Relaxed structures: LuBO3

In LuBO3, a fraction x of the Lu atoms was replaced by Sc. Every composition used one cell of 10 atoms with 2 of these sites, and the atoms and the lattice relaxed.

LuScB2O6 (R-3), relaxed in r2SCAN (VASP):
{"group": "R-3", "cell": {"a": 4.851, "c": 15.737}, "sites": [["B", "6c", 0, 0, 0.2465], ["Lu", "3a", 0, 0, 0], ["O", "18f", 0.0132, 0.7224, 0.2474], ["Sc", "3b", 0, 0, 0.5]]}

LuScB2O6 (R-3), relaxed in PBEsol (VASP):
{"group": "R-3", "cell": {"a": 4.843, "c": 15.64}, "sites": [["B", "6c", 0, 0, 0.2464], ["Lu", "3a", 0, 0, 0], ["O", "18f", 0.0134, 0.2922, 0.2474], ["Sc", "3b", 0, 0, 0.5]]}

LuScB2O6 (R-3), relaxed in LDA (GPAW):
{"group": "R-3", "cell": {"a": 4.797, "c": 15.402}, "sites": [["B", "6c", 0, 0, 0.2464], ["Lu", "3a", 0, 0, 0], ["O", "18f", 0.0139, 0.2929, 0.2474], ["Sc", "3b", 0, 0, 0.5]]}

ScBO3 (R-3c), relaxed in r2SCAN (VASP):
{"group": "R-3c", "cell": {"a": 4.775, "c": 15.317}, "sites": [["B", "6a", 0, 0, 0.25], ["O", "18e", 0, 0.289, 0.75], ["Sc", "6b", 0, 0, 0]]}
